Trigonal BaSr2Si6N2O12 from first principles

This crystal was modelled from Ba3Si6N2O12 (P-3) by replacing 66.7% of the Ba by Sr in an ordered pattern.

The geometry is from r2SCAN (VASP, 520 eV cutoff) under symmetry constraints. Single-point runs followed with the hybrid HSE06@PBE (GPAW). Values from PBEsol (VASP) follow a separate relaxation.

Computing times, on virtual CPUs of a shared server
Method | k-points | One run
r2SCAN (VASP) | 4×4×4 | not given
PBEsol (VASP) | 4×4×4 | not given
r2SCAN+rVV10 (VASP) | 4×4×4 | not given
HSE06@PBE (GPAW) | 2×2×2 | 2 min on 6 CPUs
One run is the wall time to compute the 23-atom cell from scratch, at fixed geometry with those k-points, plus any analysis of its bands, orbitals and charges, which differs between methods.

Band gap (eV): r2SCAN gives 5.38, HSE06@PBE gives 6.40, PBEsol gives 4.65
Formation energy (eV/atom): r2SCAN gives −2.946, PBEsol gives −2.770
Volume per atom (Å³): r2SCAN gives 13.09, PBEsol gives 13.00
Harmonic-mean electron mass (m_e): r2SCAN gives 0.504, PBEsol gives 0.460
Harmonic-mean hole mass (m_e): r2SCAN gives 2.19, PBEsol gives 2.09

In r2SCAN the gap is indirect; the valence edge is mainly O p and N p.

At 0 K, the machine-learned potential MACE-MPA-0+D3(BJ) finds no imaginary vibration in a supercell of 46 atoms. Its r2SCAN energy of mixing from Ba3Si6N2O12 and Sr3Si6N2O12 in the P-3 structure is +3 meV/atom.

{"space_group": "P-3 (No. 147)", "abc_angstrom": [7.465, 7.465, 6.237], "angles": [90, 90, 120], "sites": [["N", "2d", 0.6667, 0.3333, 0.4495], ["O", "6g", 0.3726, 0.3129, 0.1629], ["O", "6g", 0.0141, 0.3125, 0.4014], ["Si", "6g", 0.4082, 0.2392, 0.3896], ["Sr", "2d", 0.3333, 0.6667, 0.0959], ["Ba", "1a", 0, 0, 0]]}